Relaxed structures: Mg3Al2N4

Biaxial strain was applied to Mg3Al2N4 in the (100) plane. Positive strain is tensile. Indices refer to the conventional cell of the ordered crystal (C2/c). The atoms and the rest of the lattice relaxed, so that the only stress is the imposed one.

Mg3Al2N4 (C2/c), relaxed in PBE (VASP):
{"group": "C2/c", "cell": {"a": 9.996, "b": 7.261, "c": 5.482, "beta": 90.32}, "sites": [["Al", "8f", 0.19, 0.376, 0.1067], ["Mg", "4e", 0, 0.4022, 0.75], ["Mg", "8f", 0.1123, 0.1248, 0.5311], ["N", "8f", 0.12, 0.1631, 0.9339], ["N", "8f", 0.1414, 0.4085, 0.4333]]}

Mg3Al2N4 (C2/c), +1% biaxial strain in the (100) plane, relaxed in PBE (VASP):
{"group": "C2/c", "cell": {"a": 9.883, "b": 7.334, "c": 5.537, "beta": 90.14}, "sites": [["Al", "8f", 0.1896, 0.3755, 0.1065], ["Mg", "4e", 0, 0.4007, 0.75], ["Mg", "8f", 0.1129, 0.1249, 0.5318], ["N", "8f", 0.1187, 0.1644, 0.9348], ["N", "8f", 0.1429, 0.4097, 0.4326]]}

Mg3Al2N4 (C2/c), +2% biaxial strain in the (100) plane, relaxed in PBE (VASP):
{"group": "C2/c", "cell": {"a": 9.776, "b": 7.406, "c": 5.591, "beta": 90.03}, "sites": [["Al", "8f", 0.1893, 0.375, 0.3938], ["Mg", "4e", 0, 0.3994, 0.75], ["Mg", "8f", 0.1134, 0.125, 0.9674], ["N", "8f", 0.1174, 0.1657, 0.5644], ["N", "8f", 0.1443, 0.4109, 0.0683]]}

Mg3Al2N4 (C2/c), +3% biaxial strain in the (100) plane, relaxed in PBE (VASP):
{"group": "C2/c", "cell": {"a": 9.678, "b": 7.479, "c": 5.646, "beta": 90.17}, "sites": [["Al", "8f", 0.1891, 0.3746, 0.3941], ["Mg", "4e", 0, 0.3983, 0.75], ["Mg", "8f", 0.1139, 0.1252, 0.9666], ["N", "8f", 0.1163, 0.1671, 0.5638], ["N", "8f", 0.1457, 0.4123, 0.0694]]}

Mg3Al2N4 (C2/c), +3% biaxial strain in the (100) plane, other dimensions held, relaxed in PBE (VASP):
{"group": "C2/c", "cell": {"a": 9.996, "b": 7.479, "c": 5.646, "beta": 90.33}, "sites": [["Al", "8f", 0.1902, 0.376, 0.104], ["Mg", "4e", 0, 0.4027, 0.75], ["Mg", "8f", 0.1135, 0.126, 0.5357], ["N", "8f", 0.1194, 0.1661, 0.9334], ["N", "8f", 0.1442, 0.4116, 0.4284]]}
